Computed properties of Hf6InBi (Pm-3)

This crystal was modelled from Ti6InBi (Pm-3) by replacing Ti by Hf.

r2SCAN: meta-GGA DFT (VASP), gave the structure
HSE06: hybrid DFT (VASP), at the r2SCAN geometry
PBEsol: plane-wave DFT (VASP), relaxed for itself
PET-MAD-S 1.6: machine-learned potential, relaxed for itself

Computing times, on virtual CPUs of a shared AMD EPYC server
Method | k-points | One run
r2SCAN (VASP) | 7×7×7 | 3.8 min on 1 CPU
PBEsol (VASP) | 7×7×7 | 1.7 min on 1 CPU
r2SCAN+rVV10 (VASP) | 7×7×7 | 7 min on 1 CPU
v2-sregTM (VASP) | 7×7×7 | 3.4 min on 1 CPU
HSE12s (VASP) | 6×6×6 | 25 min on 16 CPUs
HSE06 (VASP) | 6×6×6 | 22 min on 16 CPUs
PET-MAD-S 1.6 | n/a | under 1 s on 1 CPU
One run is the wall time to compute the 8-atom cell from scratch, at fixed geometry with those k-points, plus any analysis of its bands, orbitals and charges, which differs between methods. HSE12s (VASP) takes its exact exchange from every second k-point along each axis. HSE06 (VASP) takes its exact exchange from every second k-point along each axis.

r2SCAN: This metal's shear constants change too much with the k-mesh or smearing to give. HSE06 tends to make a metal's bands too wide and its moments too large, so a GGA is often nearer to measurement. The density of states is a broadened average over interpolated bands, and can be 20% or more from the value at the Fermi level itself.

The crystal is cubic (Pm-3). Its primitive cell in extended XYZ format, in Å:
8
Lattice="5.5974 0 0 0 5.5974 0 0 0 5.5974" pbc="T T T"
Hf 1.384 0 2.799
Hf 4.214 0 2.799
Hf 2.799 1.384 0
Hf 2.799 4.214 0
Hf 0 2.799 1.384
Hf 0 2.799 4.214
In 0 0 0
Bi 2.799 2.799 2.799

Property | r2SCAN | HSE06 | PBEsol | PET-MAD-S 1.6
Formation energy (eV/atom) | −0.098 | n/a | −0.112 | −0.138
Volume per atom (Å³) | 21.92 | n/a | 21.36 | 22.04
Bulk modulus (GPa) | 113 | n/a | 114 | 102
Density of states at E_F (states/eV per atom) | 1.11 | 0.81 | 1.17 | n/a
Highest phonon at Γ (cm⁻¹) | n/a | n/a | 203 | 194

It has no band gap in r2SCAN, and the states at the Fermi level are mainly Hf d. It has none in HSE12s or HSE06 either.

At 0 K, PBEsol finds no imaginary vibration at the zone centre.